Relaxed structures from a DFT study of interstitial Co in C (Fd-3m)

They can include metastable forms and reference structures, such as a clean host or a free molecule. Learned potentials proposed many of the starting structures, and made any amorphous part.

A periodic cell (C280Co, charge +2, net moment 1 μB), relaxed in r2SCAN with forces of up to 0.12 eV/Å left:
281
Lattice="0 -7.1195 10.6792 -7.1195 -10.6792 0 10.6792 0 -7.1195" pbc="T T T"
C 9.339 -1.343 -6.664
C 4.026 -10.225 -6.647
C 3.122 -9.337 -5.762
C 4.896 -7.56 -5.778
C 6.675 -5.783 -5.785
C 8.455 -4.005 -5.786
C 8.454 -0.452 -5.768
C 2.224 -10.233 -4.883
C 4.007 -8.448 -4.884
C 5.784 -6.672 -4.896
C 7.564 -4.894 -4.897
C 5.786 -3.112 -4.895
C 9.343 -3.118 -4.893
C 7.563 -1.339 -4.887
C 3.113 -11.125 -4.001
C 1.331 -9.341 -3.997
C 4.891 -9.346 -4.004
C 3.108 -7.559 -4.001
C 6.671 -7.57 -4.015
C 4.887 -5.783 -4.011
C 6.673 -4.006 -4.008
C 4.897 -2.223 -4.003
C 8.453 -2.229 -4.001
C 6.673 -0.445 -3.999
C 2.221 -12.014 -3.114
C 0.442 -10.233 -3.111
C 4 -10.235 -3.113
C 2.22 -8.452 -3.111
C 5.778 -8.459 -3.124
C 0.444 -6.67 -3.107
C 3.994 -6.674 -3.121
C 7.561 -6.686 -3.134
C 2.228 -4.891 -3.108
C 5.774 -4.897 -3.127
C 4.008 -3.113 -3.112
C 7.563 -3.12 -3.114
C 5.785 -1.336 -3.111
C 6.649 -5.797 -2.254
C 3.112 -12.903 -2.229
C -2.223 -11.123 -2.221
C 1.331 -11.122 -2.225
C 4.888 -11.129 -2.227
C -0.446 -9.342 -2.221
C 3.106 -9.346 -2.226
C 1.332 -7.562 -2.221
C 4.87 -7.57 -2.243
C -0.445 -5.782 -2.22
C 3.113 -5.784 -2.222
C 1.341 -4.007 -2.22
C 4.895 -4.007 -2.224
C 8.454 -4.016 -2.23
C 3.12 -2.225 -2.222
C 6.675 -2.228 -2.223
C 5.745 -6.684 -1.369
C 7.544 -4.925 -1.368
C 2.219 -13.787 -1.343
C 0.442 -12.009 -1.338
C 4 -12.014 -1.335
C -1.335 -10.232 -1.333
C 2.219 -10.234 -1.335
C 5.775 -10.245 -1.34
C -3.113 -8.451 -1.331
C 0.443 -8.452 -1.333
C 3.99 -8.46 -1.34
C -1.335 -6.672 -1.331
C 2.222 -6.673 -1.333
C 0.447 -4.894 -1.332
C 4.003 -4.894 -1.333
C 2.229 -3.116 -1.332
C 5.787 -3.12 -1.333
C 4.008 -1.335 -1.333
C 8.383 -5.943 -0.628
C 3.144 -14.657 -0.473
C 1.333 -12.892 -0.452
C 4.869 -9.363 -0.451
C 6.561 -7.632 -0.513
C 4.9 -12.895 -0.446
C -4.001 -11.124 -0.441
C -0.447 -11.121 -0.445
C 3.107 -11.125 -0.445
C -2.224 -9.342 -0.444
C 1.332 -9.343 -0.445
C -4 -7.56 -0.441
C -0.445 -7.563 -0.444
C 3.108 -7.566 -0.446
C -2.224 -5.782 -0.444
C 1.334 -5.784 -0.443
C 4.885 -5.788 -0.444
C -0.444 -4.006 -0.443
C 3.114 -4.004 -0.442
C 6.68 -4.014 -0.439
C 1.342 -2.229 -0.441
C 4.895 -2.225 -0.442
C 7.626 -6.993 0.127
C 0.439 -13.766 0.439
C -1.339 -12.008 0.445
C 2.222 -12.007 0.446
C 5.785 -12.011 0.447
C -3.114 -10.232 0.445
C 0.444 -10.231 0.444
C 3.992 -10.242 0.443
C -1.334 -8.453 0.444
C 2.222 -8.453 0.445
C 5.744 -8.487 0.434
C -3.112 -6.671 0.447
C 0.445 -6.674 0.445
C 3.998 -6.674 0.445
C -1.334 -4.895 0.446
C 2.224 -4.894 0.446
C 0.445 -3.116 0.446
C 3.997 -3.106 0.447
C 2.226 -1.333 0.448
C 4.025 -13.768 0.455
C -4.885 -8.446 0.456
C 5.769 -4.881 0.45
C 9.478 -4.736 0.488
C 8.382 -7.747 1.179
Co 8.348 -5.882 1.239
C 1.346 -14.563 1.349
C -4.01 -12.9 1.337
C -0.454 -12.886 1.341
C 3.121 -12.883 1.344
C -5.778 -11.125 1.346
C -2.228 -11.122 1.333
C 1.334 -11.117 1.337
C 4.889 -11.125 1.335
C 6.649 -9.37 1.324
C -4.002 -9.344 1.337
C -0.444 -9.343 1.332
C 3.111 -9.342 1.334
C -2.224 -7.565 1.332
C 1.335 -7.563 1.333
C 4.885 -7.562 1.331
C -0.444 -5.785 1.333
C 3.112 -5.782 1.335
C 1.334 -4.005 1.335
C 4.873 -3.982 1.348
C -0.446 -2.229 1.339
C 10.328 -5.758 1.362
C 6.538 -5.633 1.487
C -1.356 -13.763 2.238
C -6.677 -12.015 2.229
C -3.122 -12.009 2.224
C 0.443 -12 2.231
C 4.008 -12.003 2.231
C -4.893 -10.232 2.229
C -1.335 -10.236 2.218
C 2.225 -10.229 2.227
C 5.775 -10.242 2.223
C -3.113 -8.457 2.22
C 0.448 -8.455 2.22
C 4.003 -8.452 2.226
C 7.545 -8.486 2.197
C -1.333 -6.676 2.22
C 2.227 -6.674 2.223
C 5.769 -6.668 2.239
C 0.446 -4.896 2.223
C 3.995 -4.888 2.231
C 2.22 -3.114 2.226
C 0.33 -15.451 2.347
C 4.045 -15.535 2.265
C 2.233 -13.746 2.262
C 9.479 -6.63 2.388
C 3.12 -14.661 3.138
C -5.788 -12.905 3.116
C -2.238 -12.889 3.121
C 1.332 -12.873 3.14
C 4.898 -12.895 3.121
C -4.01 -11.128 3.111
C -0.447 -11.117 3.117
C 3.116 -11.113 3.12
C 6.674 -11.123 3.114
C -2.224 -9.354 3.102
C 1.337 -9.341 3.115
C 4.896 -9.34 3.113
C 8.455 -9.348 3.107
C -0.44 -7.568 3.104
C 3.115 -7.561 3.116
C 6.681 -7.557 3.108
C -2.224 -5.788 3.107
C 1.34 -5.785 3.108
C 4.873 -5.77 3.141
C -0.445 -4.007 3.112
C 3.108 -3.999 3.119
C 1.348 -16.451 3.239
C -0.483 -14.602 3.199
C -1.356 -15.559 4.04
C -3.122 -13.789 4.01
C 4.009 -13.778 4.019
C 0.439 -13.75 4.049
C -4.9 -12.016 4.005
C -1.338 -12.007 4.008
C 2.227 -11.995 4.018
C 5.787 -12.009 4.008
C -3.116 -10.246 3.991
C 0.449 -10.232 4.005
C 4.008 -10.227 4.007
C 7.564 -10.233 4.003
C -1.328 -8.472 3.981
C 2.23 -8.453 4.004
C 5.788 -8.451 4.002
C 0.459 -6.678 3.991
C 3.998 -6.672 4.015
C 7.559 -6.68 4.037
C -1.332 -4.9 3.997
C 2.225 -4.894 4.004
C 0.443 -3.117 4.003
C 2.233 -15.537 4.055
C -0.455 -16.457 4.916
C -2.238 -14.674 4.916
C 1.329 -14.658 4.925
C -4.009 -12.903 4.897
C -0.449 -12.88 4.921
C 3.114 -12.891 4.905
C -2.227 -11.131 4.888
C 1.338 -11.113 4.905
C 4.896 -11.118 4.895
C -4.017 -9.368 4.87
C -0.441 -9.349 4.888
C 3.12 -9.34 4.896
C 6.677 -9.342 4.894
C -2.219 -7.597 4.85
C 1.343 -7.565 4.89
C 4.896 -7.56 4.898
C -0.425 -5.79 4.872
C 3.112 -5.78 4.902
C 1.339 -4.003 4.891
C -3.108 -8.507 5.731
C -1.289 -6.711 5.719
C -3.121 -15.57 5.797
C 0.441 -15.566 5.801
C -4.895 -13.793 5.787
C -1.339 -13.785 5.8
C 2.223 -13.779 5.8
C -3.117 -12.017 5.784
C 0.447 -12.001 5.8
C 4.005 -12.006 5.786
C -1.329 -10.253 5.77
C 2.232 -10.228 5.789
C 0.461 -8.46 5.778
C 4.009 -8.453 5.787
C 2.229 -6.675 5.786
C 5.78 -6.673 5.796
C 0.459 -4.898 5.774
C -2.219 -9.385 6.643
C -2.228 -16.46 6.684
C -4.006 -14.679 6.682
C -0.449 -14.678 6.687
C -2.228 -12.9 6.682
C 1.335 -12.895 6.687
C -4.009 -11.131 6.669
C -0.44 -11.124 6.681
C 3.118 -11.121 6.679
C 1.345 -9.345 6.677
C -0.428 -7.578 6.66
C 3.12 -7.562 6.677
C 1.344 -5.781 6.673
C -1.289 -8.517 7.53
C -3.113 -17.353 7.57
C -4.89 -15.569 7.571
C -1.337 -15.571 7.572
C -3.115 -13.791 7.571
C -1.334 -12.013 7.569
C -3.118 -10.249 7.555
C 0.459 -10.241 7.568
C 2.234 -8.455 7.567
C 0.464 -6.675 7.565
C -4.001 -16.461 8.46
C -5.768 -14.666 8.462
C -2.225 -14.681 8.46
C -4.002 -12.898 8.457
C -2.224 -11.126 8.454
C -0.424 -9.363 8.454
C 1.347 -7.567 8.459
C -3.113 -12.012 9.347
C -1.33 -10.239 9.343
C 0.461 -8.464 9.345
C -4.887 -17.351 9.351
C -4.885 -13.781 9.353
C -5.767 -16.458 10.253
C -0.415 -7.592 10.264

A periodic cell (C128Co, net moment 1 μB), relaxed in r2SCAN with forces of up to 0.16 eV/Å left:
129
Lattice="7.1195 -7.1195 0 7.1195 0 7.1195 0 -7.1195 7.1195" pbc="T T T"
C 5.079 -3.907 1.207
C 3.226 -2.039 1.195
C 6.695 -5.772 1.344
C 1.354 -0.432 1.344
C 7.58 -8.455 2.229
C 5.79 -6.662 2.228
C 3.849 -5.062 2.311
C 2.05 -3.287 2.322
Co 3.859 -3.238 2.327
C 6.691 -7.554 3.114
C 4.879 -5.798 3.132
C 8.477 -5.769 3.115
C 2.818 -4.308 3.1
C 6.712 -3.989 3.111
C 1.323 -2.251 3.135
C 3.139 -0.415 3.109
C 5.033 -2.105 3.188
C 7.559 -10.231 4.029
C 9.373 -8.459 3.99
C 5.802 -8.442 4.005
C 4.013 -6.682 4.028
C 7.582 -6.662 3.997
C 5.787 -4.871 3.991
C 2.156 -4.971 4.121
C 4.143 -2.984 4.104
C 6.693 -9.334 4.897
C 4.913 -7.551 4.895
C 8.481 -7.556 4.881
C 3.12 -5.799 4.935
C 6.69 -5.766 4.882
C 10.257 -5.769 4.896
C 1.328 -4.005 4.935
C 4.928 -3.977 4.904
C 8.479 -3.989 4.896
C 3.151 -2.199 4.904
C 6.716 -2.201 4.912
C 4.925 -0.412 4.912
C 7.573 -12.001 5.805
C 5.815 -10.214 5.774
C 9.369 -10.224 5.785
C 4.03 -8.428 5.773
C 7.592 -8.441 5.776
C 11.146 -8.427 5.797
C 2.242 -6.669 5.806
C 5.804 -6.654 5.777
C 9.365 -6.665 5.777
C 4.019 -4.875 5.785
C 7.58 -4.88 5.777
C 5.818 -3.098 5.798
C 4.949 -9.298 6.633
C 6.709 -11.11 6.669
C 8.487 -9.33 6.668
C 10.258 -7.551 6.673
C 3.136 -7.535 6.666
C 6.708 -7.541 6.664
C 1.351 -5.774 6.691
C 4.916 -5.759 6.666
C 8.475 -5.772 6.662
C 12.033 -5.769 6.682
C 3.137 -3.989 6.677
C 6.695 -3.989 6.672
C 10.261 -3.984 6.67
C 4.918 -2.209 6.681
C 8.477 -2.214 6.681
C 6.694 -0.431 6.687
C 4.067 -10.177 7.469
C 2.236 -8.416 7.549
C 7.58 -13.784 7.58
C 5.826 -12.006 7.553
C 9.365 -11.999 7.569
C 7.602 -10.213 7.558
C 11.145 -10.22 7.567
C 5.827 -8.418 7.556
C 9.367 -8.443 7.562
C 12.921 -8.443 7.572
C 7.586 -6.659 7.56
C 11.137 -6.672 7.559
C 4.031 -6.641 7.557
C 5.801 -4.879 7.561
C 9.354 -4.889 7.558
C 7.571 -3.107 7.558
C 6.744 -9.296 8.447
C 4.951 -7.502 8.446
C 10.22 -5.829 8.431
C 8.414 -4.027 8.431
C 8.481 -11.108 8.455
C 10.256 -9.332 8.455
C 8.472 -7.56 8.453
C 12.03 -7.555 8.457
C 3.138 -5.764 8.455
C 6.686 -5.775 8.454
C 4.915 -3.991 8.455
C 6.691 -2.217 8.457
C 9.361 -13.774 9.345
C 7.59 -12.002 9.346
C 11.143 -11.997 9.346
C 5.909 -10.183 9.326
C 9.366 -10.22 9.346
C 12.917 -10.223 9.348
C 7.601 -8.428 9.346
C 11.14 -8.445 9.347
C 4.061 -8.334 9.319
C 9.334 -6.698 9.344
C 5.815 -6.643 9.345
C 7.545 -4.912 9.344
C 10.256 -11.109 10.237
C 8.48 -9.331 10.238
C 12.033 -9.332 10.236
C 10.247 -7.565 10.241
C 6.713 -7.534 10.243
C 4.915 -5.765 10.238
C 6.679 -4.001 10.241
C 8.424 -5.823 10.256
C 11.146 -13.773 11.13
C 9.365 -11.999 11.126
C 12.916 -12.002 11.132
C 7.591 -10.218 11.131
C 11.143 -10.221 11.127
C 9.361 -8.447 11.131
C 7.568 -6.676 11.139
C 5.86 -8.385 11.153
C 12.035 -11.109 12.017
C 10.257 -9.33 12.016
C 8.475 -7.558 12.028
C 6.688 -5.771 12.028
C 12.919 -13.772 12.92
C 11.144 -12 12.906
C 9.364 -10.219 12.906
C 7.59 -8.443 12.921

A periodic cell (C128Co, charge +2, net moment 1 μB), relaxed in HSE06:
129
Lattice="7.1195 -7.1195 0 7.1195 0 7.1195 0 -7.1195 7.1195" pbc="T T T"
C 6.68 -5.784 1.35
C 4.894 -3.998 1.35
C 3.109 -2.217 1.343
C 1.329 -0.443 1.336
C 7.558 -8.452 2.228
C 5.784 -6.674 2.233
C 4.004 -4.895 2.235
C 2.223 -3.112 2.234
C 6.675 -7.561 3.119
C 4.896 -5.784 3.121
C 8.453 -5.785 3.123
C 3.115 -4.007 3.118
C 6.681 -4.009 3.119
C 4.908 -2.255 3.101
C 1.329 -2.225 3.118
C 3.048 -0.491 3.07
C 7.572 -10.222 4.008
C 9.328 -8.471 4.008
C 5.784 -8.447 4.006
C 4.005 -6.673 4.007
C 7.563 -6.671 4.009
C 2.226 -4.896 4.008
C 5.786 -4.896 4.007
C 4.005 -3.126 4.003
C 4.888 -0.603 4.83
C 6.681 -9.331 4.895
C 4.896 -7.56 4.895
C 8.453 -7.557 4.894
C 3.117 -5.785 4.895
C 6.675 -5.782 4.898
C 1.34 -4.002 4.895
C 4.897 -4.01 4.895
C 8.437 -3.981 4.908
C 3.104 -2.244 4.892
C 6.693 -2.242 4.897
C 10.068 -5.616 5.066
C 7.583 -11.999 5.799
C 5.79 -10.207 5.798
C 9.342 -10.24 5.785
C 11.11 -8.489 5.776
C 4.004 -8.446 5.785
C 7.569 -8.449 5.784
C 2.226 -6.672 5.784
C 5.786 -6.673 5.784
C 9.323 -6.668 5.806
C 4.005 -4.896 5.784
C 7.557 -4.889 5.791
C 5.786 -3.121 5.784
C 6.675 -11.121 6.678
C 4.894 -9.331 6.681
C 8.458 -9.344 6.672
C 3.115 -7.562 6.672
C 6.681 -7.561 6.67
C 10.24 -7.561 6.673
C 1.34 -5.785 6.678
C 4.897 -5.785 6.67
C 8.437 -5.772 6.699
C 3.116 -4.008 6.672
C 6.672 -4.002 6.678
C 4.896 -2.235 6.675
C 8.448 -2.213 6.683
C 6.703 -0.475 6.703
C 12.012 -5.793 6.787
C 10.189 -3.918 6.761
C 7.573 -13.791 7.577
C 5.79 -12.001 7.593
C 9.342 -12.014 7.559
C 4.004 -10.203 7.596
C 7.569 -10.234 7.566
C 11.123 -10.238 7.562
C 5.795 -8.459 7.552
C 9.349 -8.456 7.562
C 12.898 -8.463 7.574
C 2.223 -8.446 7.567
C 4.005 -6.677 7.553
C 7.569 -6.675 7.563
C 11.113 -6.686 7.597
C 5.786 -4.896 7.558
C 9.326 -4.881 7.596
C 7.559 -3.111 7.569
C 4.908 -7.579 8.424
C 3.104 -5.788 8.435
C 6.694 -5.783 8.437
C 4.896 -4.005 8.444
C 8.458 -11.127 8.455
C 6.682 -9.348 8.451
C 10.239 -9.346 8.453
C 8.463 -7.565 8.451
C 12.015 -7.571 8.469
C 10.228 -5.782 8.472
C 8.448 -3.997 8.467
C 6.67 -2.224 8.456
C 9.328 -13.792 9.328
C 11.111 -12.023 9.31
C 5.795 -10.246 9.341
C 9.349 -10.238 9.343
C 12.898 -10.225 9.336
C 4.027 -8.486 9.313
C 7.581 -8.463 9.337
C 11.123 -8.453 9.346
C 5.833 -6.702 9.284
C 9.344 -6.675 9.349
C 7.574 -4.893 9.338
C 7.57 -12.015 9.351
C 4.889 -5.849 10.075
C 10.24 -11.127 10.238
C 8.463 -9.348 10.234
C 12.015 -9.331 10.229
C 6.696 -7.578 10.221
C 10.236 -7.563 10.237
C 8.462 -5.784 10.232
C 6.703 -3.977 10.204
C 4.11 -6.962 10.836
C 9.324 -11.993 11.132
C 12.997 -11.92 11.088
C 7.569 -10.236 11.124
C 11.113 -10.204 11.114
C 5.833 -8.515 11.097
C 9.344 -8.451 11.124
C 7.582 -6.681 11.118
Co 11.823 -12.978 11.943
C 12.014 -11.014 12.005
C 10.228 -9.328 12.018
C 8.462 -7.567 12.016
C 6.749 -5.78 12.019
C 9.326 -10.203 12.918
C 7.574 -8.461 12.906
C 12.998 -13.829 13
C 10.991 -11.885 13.037

A periodic cell (C128Co, charge +1, net moment 2 μB), relaxed in HSE06:
129
Lattice="7.1195 -7.1195 0 7.1195 0 7.1195 0 -7.1195 7.1195" pbc="T T T"
C 6.675 -5.79 1.325
C 4.897 -4.013 1.328
C 3.12 -2.232 1.324
C 1.334 -0.45 1.327
C 7.559 -8.465 2.215
C 5.78 -6.668 2.206
C 4.006 -4.901 2.213
C 2.24 -3.125 2.204
C 6.667 -7.545 3.095
C 4.893 -5.783 3.105
C 8.453 -5.789 3.103
C 3.123 -4.012 3.102
C 6.674 -4.011 3.104
C 1.367 -2.22 3.093
C 4.896 -2.234 3.104
C 3.117 -0.453 3.104
C 7.673 -10.231 3.987
C 9.355 -8.455 3.991
C 5.733 -8.319 4.006
C 3.989 -6.659 4
C 7.564 -6.674 3.992
C 2.235 -4.908 3.991
C 5.784 -4.899 3.994
C 4.008 -3.122 3.994
C 8.464 -7.563 4.88
C 4.876 -7.52 4.918
C 3.113 -5.783 4.887
C 6.675 -5.787 4.884
C 10.225 -5.801 4.881
C 1.36 -4.022 4.885
C 4.897 -4.011 4.884
C 8.45 -4.011 4.885
C 3.122 -2.232 4.883
C 6.675 -2.233 4.883
C 4.896 -0.459 4.884
C 6.76 -9.299 4.974
C 7.567 -12.024 5.772
C 9.354 -10.242 5.777
C 3.995 -8.453 5.787
C 11.126 -8.465 5.772
C 7.595 -8.431 5.805
C 2.222 -6.679 5.776
C 5.782 -6.665 5.787
C 9.344 -6.683 5.768
C 4.006 -4.899 5.775
C 7.565 -4.904 5.769
C 5.786 -3.123 5.771
C 5.793 -10.255 5.856
C 6.688 -11.144 6.687
C 8.467 -9.352 6.673
C 4.889 -9.348 6.682
C 3.111 -7.566 6.675
C 6.677 -7.564 6.672
C 10.237 -7.574 6.659
C 1.338 -5.792 6.666
C 4.898 -5.792 6.663
C 8.458 -5.795 6.657
C 12.016 -5.806 6.675
C 3.12 -4.011 6.665
C 6.681 -4.017 6.653
C 10.227 -4.014 6.673
C 4.898 -2.234 6.661
C 8.456 -2.234 6.664
C 6.675 -0.457 6.666
C 11.129 -10.242 7.55
C 9.345 -8.464 7.549
C 12.904 -8.466 7.549
C 7.568 -6.692 7.546
C 11.126 -6.684 7.549
C 5.789 -4.923 7.533
C 9.354 -4.907 7.545
C 7.585 -3.126 7.532
C 7.562 -13.801 7.555
C 5.785 -12.027 7.562
C 9.345 -12.018 7.555
C 4.002 -10.243 7.56
C 7.569 -10.243 7.561
C 2.222 -8.462 7.558
C 5.784 -8.46 7.559
C 4.006 -6.679 7.558
C 8.453 -11.13 8.443
C 6.675 -9.353 8.446
C 10.223 -9.351 8.429
C 4.896 -7.575 8.444
C 8.456 -7.577 8.44
C 12.015 -7.56 8.43
C 3.116 -5.788 8.447
C 6.687 -5.82 8.423
C 10.241 -5.794 8.441
C 4.907 -4.037 8.41
C 8.485 -4.023 8.421
C 6.7 -2.239 8.409
C 13.038 -10.37 9.172
C 9.343 -13.799 9.336
C 7.562 -12.019 9.334
C 11.129 -12.016 9.337
C 5.784 -10.242 9.334
C 9.328 -10.239 9.324
C 4.006 -8.463 9.334
C 7.561 -8.464 9.332
C 11.067 -8.405 9.284
C 5.787 -6.695 9.326
C 9.344 -6.684 9.331
C 7.641 -4.98 9.285
C 6.811 -4.121 10.062
C 10.205 -11.122 10.214
C 8.445 -9.348 10.223
C 6.675 -7.579 10.222
C 10.205 -7.542 10.222
C 4.885 -5.821 10.218
C 8.481 -5.818 10.218
C 11.78 -9.128 10.279
Co 12.856 -10.209 10.953
C 11.117 -13.814 11.112
C 12.886 -12.132 11.127
C 9.334 -12.021 11.113
C 7.56 -10.241 11.113
C 10.973 -10.182 11.114
C 5.784 -8.466 11.113
C 9.319 -8.447 11.12
C 7.569 -6.693 11.111
C 10.183 -9.332 12.038
C 8.447 -7.568 12.006
C 6.687 -5.817 12.008
C 11.971 -11.23 12.104
C 12.904 -13.815 12.899
C 11.089 -12.054 12.927
C 9.327 -10.239 12.906
C 7.561 -8.464 12.895

A periodic cell (C128Co, net moment 1 μB), relaxed in HSE06:
129
Lattice="7.1195 -7.1195 0 7.1195 0 7.1195 0 -7.1195 7.1195" pbc="T T T"
C 4.912 -4.032 1.346
C 6.66 -5.796 1.376
C 3.145 -2.298 1.403
C 1.314 -0.506 1.456
C 4.017 -4.914 2.232
C 7.555 -8.511 2.288
C 5.777 -6.696 2.254
C 2.232 -3.151 2.255
C 6.669 -7.593 3.149
C 4.917 -5.803 3.12
C 8.457 -5.803 3.136
C 3.13 -4.01 3.113
C 6.692 -4.022 3.125
C 1.336 -2.257 3.146
C 4.911 -2.242 3.136
C 3.122 -0.468 3.137
C 7.563 -10.246 4.015
C 5.776 -8.475 4.03
C 9.347 -8.474 4.024
C 4.044 -6.68 3.99
C 7.565 -6.697 4.025
C 2.245 -4.866 3.968
C 5.801 -4.91 4.015
C 4.017 -3.128 4.018
C 3.231 -5.717 4.819
C 6.672 -9.362 4.911
C 4.896 -7.581 4.915
C 8.457 -7.585 4.912
C 6.68 -5.807 4.911
C 10.237 -5.806 4.91
C 1.335 -3.988 4.878
C 4.918 -4.015 4.907
C 8.457 -4.031 4.907
C 6.664 -2.267 4.9
C 3.123 -2.239 4.907
C 4.898 -0.466 4.91
C 2.213 -6.388 5.487
C 7.54 -11.975 5.762
C 5.781 -10.254 5.801
C 9.349 -10.24 5.789
C 4.013 -8.487 5.813
C 7.564 -8.474 5.799
C 11.126 -8.475 5.8
C 5.786 -6.696 5.801
C 9.346 -6.696 5.8
C 4.043 -4.886 5.784
C 7.565 -4.92 5.801
C 5.78 -3.147 5.8
C 1.431 -5.615 6.501
Co 1.422 -7.413 6.551
C 6.669 -11.132 6.682
C 4.907 -9.377 6.691
C 8.459 -9.359 6.685
C 6.678 -7.586 6.688
C 10.238 -7.585 6.688
C 4.897 -5.81 6.686
C 8.457 -5.808 6.689
C 12.017 -5.806 6.69
C 3.14 -4.001 6.677
C 6.67 -4.042 6.696
C 10.242 -4.032 6.691
C 4.886 -2.257 6.695
C 8.439 -2.344 6.727
C 6.58 -0.511 6.736
C 3.208 -7.694 6.797
C 9.364 -12.003 7.537
C 5.79 -12.036 7.576
C 4.02 -10.273 7.588
C 7.566 -10.251 7.572
C 11.125 -10.252 7.575
C 5.79 -8.477 7.581
C 9.345 -8.472 7.577
C 12.862 -8.508 7.61
C 4.014 -6.71 7.59
C 7.564 -6.695 7.576
C 11.125 -6.697 7.579
C 5.778 -4.925 7.579
C 9.347 -4.919 7.578
C 7.556 -3.18 7.612
C 7.433 -13.903 7.75
C 2.292 -8.581 7.682
C 3.101 -5.814 8.45
C 8.46 -11.142 8.453
C 6.683 -9.363 8.466
C 10.236 -9.363 8.466
C 4.907 -7.586 8.48
C 8.458 -7.581 8.463
C 12.004 -7.592 8.48
C 6.673 -5.808 8.466
C 10.242 -5.803 8.462
C 4.887 -4.033 8.468
C 8.457 -4.041 8.479
C 6.667 -2.268 8.491
C 9.35 -6.687 9.344
C 7.562 -4.911 9.349
C 9.338 -13.817 9.376
C 7.574 -12.032 9.357
C 11.11 -12.04 9.353
C 5.796 -10.253 9.358
C 9.342 -10.251 9.354
C 12.891 -10.267 9.369
C 4.02 -8.482 9.377
C 7.565 -8.469 9.354
C 11.123 -8.472 9.357
C 5.781 -6.698 9.357
C 10.228 -11.143 10.247
C 8.459 -9.352 10.245
C 6.67 -7.577 10.235
C 10.258 -7.574 10.227
C 4.888 -5.807 10.244
C 8.455 -5.776 10.211
C 12.007 -9.365 10.255
C 6.671 -4.027 10.25
C 11.125 -13.816 11.141
C 9.343 -12.036 11.14
C 12.891 -12.034 11.137
C 7.573 -10.254 11.136
C 11.111 -10.249 11.143
C 5.791 -8.471 11.139
C 9.362 -8.438 11.108
C 7.541 -6.66 11.08
C 8.539 -7.413 11.848
C 12.008 -11.141 12.03
C 10.222 -9.348 12.037
C 6.67 -5.796 12.02
C 12.898 -13.82 12.925
C 11.125 -12.037 12.92
C 9.339 -10.27 12.921
C 7.447 -8.625 12.995

A periodic cell (C128Co, charge -1), relaxed in HSE06:
129
Lattice="7.1195 -7.1195 0 7.1195 0 7.1195 0 -7.1195 7.1195" pbc="T T T"
C 6.665 -5.8 1.325
C 4.889 -4.021 1.325
C 1.315 -0.458 1.317
C 7.557 -8.487 2.215
C 5.775 -6.697 2.213
C 3.943 -4.999 2.187
C 2.018 -3.32 2.308
Co 3.718 -2.858 2.489
C 2.892 -4.27 3.019
C 6.672 -7.589 3.099
C 4.876 -5.814 3.101
C 8.446 -5.801 3.096
C 6.71 -4.054 3.112
C 1.289 -2.29 3.125
C 3.087 -0.42 3.058
C 5.133 -2.328 3.32
C 7.534 -10.259 4.016
C 5.781 -8.475 3.99
C 9.357 -8.491 3.974
C 3.995 -6.698 3.993
C 7.563 -6.701 3.989
C 2.182 -4.975 4.042
C 5.779 -4.924 3.996
C 4.181 -3.039 4.188
C 6.668 -9.369 4.886
C 4.891 -7.582 4.874
C 8.461 -7.594 4.872
C 3.106 -5.815 4.895
C 6.674 -5.813 4.878
C 10.233 -5.803 4.876
C 4.917 -4.053 4.931
C 1.326 -4.029 4.898
C 8.458 -4.023 4.885
C 3.155 -2.218 4.926
C 6.703 -2.232 4.912
C 4.895 -0.446 4.887
C 7.553 -12.029 5.783
C 9.352 -10.251 5.775
C 5.79 -10.247 5.761
C 4.003 -8.461 5.755
C 7.566 -8.477 5.767
C 11.124 -8.449 5.798
C 2.219 -6.685 5.764
C 5.782 -6.696 5.769
C 9.342 -6.697 5.764
C 4.005 -4.922 5.778
C 7.561 -4.917 5.769
C 5.806 -3.143 5.801
C 4.922 -9.354 6.622
C 3.097 -7.553 6.629
C 6.667 -11.14 6.668
C 8.456 -9.366 6.662
C 6.68 -7.587 6.658
C 10.235 -7.579 6.665
C 1.326 -5.801 6.664
C 4.891 -5.795 6.653
C 8.454 -5.807 6.652
C 12.007 -5.797 6.664
C 3.117 -4.023 6.662
C 6.678 -4.023 6.669
C 10.232 -4.007 6.653
C 4.9 -2.241 6.672
C 8.438 -2.239 6.652
C 6.668 -0.46 6.664
C 9.339 -12.027 7.549
C 4.024 -10.195 7.469
C 5.79 -8.469 7.55
C 2.171 -8.437 7.494
C 4.01 -6.663 7.524
C 7.561 -6.697 7.548
C 11.113 -6.704 7.54
C 9.334 -4.915 7.541
C 7.551 -3.141 7.544
C 7.547 -13.808 7.556
C 5.774 -12.028 7.557
C 7.561 -10.252 7.556
C 11.122 -10.252 7.553
C 9.341 -8.475 7.551
C 12.901 -8.474 7.558
C 5.78 -4.915 7.55
C 3.199 -9.141 8.198
C 8.452 -11.145 8.443
C 10.232 -9.365 8.442
C 8.448 -7.592 8.441
C 12.01 -7.585 8.44
C 4.922 -7.533 8.414
C 3.108 -5.793 8.432
C 6.663 -5.811 8.442
C 10.221 -5.844 8.411
C 8.4 -4.052 8.412
C 4.892 -4.023 8.441
C 6.671 -2.249 8.441
C 6.681 -9.365 8.458
C 3.907 -8.272 9.148
C 9.315 -13.787 9.326
C 7.569 -12.044 9.337
C 11.118 -12.03 9.327
C 9.34 -10.254 9.332
C 12.896 -10.256 9.332
C 7.563 -8.472 9.337
C 11.119 -8.475 9.331
C 5.788 -6.685 9.325
C 9.327 -6.711 9.328
C 7.529 -4.941 9.323
C 5.861 -10.278 9.389
C 10.231 -11.144 10.22
C 8.455 -9.365 10.225
C 12.01 -9.364 10.221
C 6.681 -7.57 10.227
C 10.228 -7.589 10.22
C 4.891 -5.802 10.216
C 8.419 -5.838 10.234
C 6.659 -4.033 10.224
C 11.116 -13.809 11.098
C 9.339 -12.034 11.11
C 12.891 -12.035 11.111
C 7.575 -10.258 11.123
C 11.118 -10.253 11.109
C 9.34 -8.474 11.111
C 5.838 -8.424 11.148
C 7.55 -6.702 11.113
C 12.011 -11.141 12
C 10.232 -9.36 11.997
C 8.45 -7.583 12.003
C 6.667 -5.8 12.005
C 12.894 -13.802 12.897
C 11.116 -12.028 12.889
C 9.337 -10.249 12.888
C 7.567 -8.473 12.9
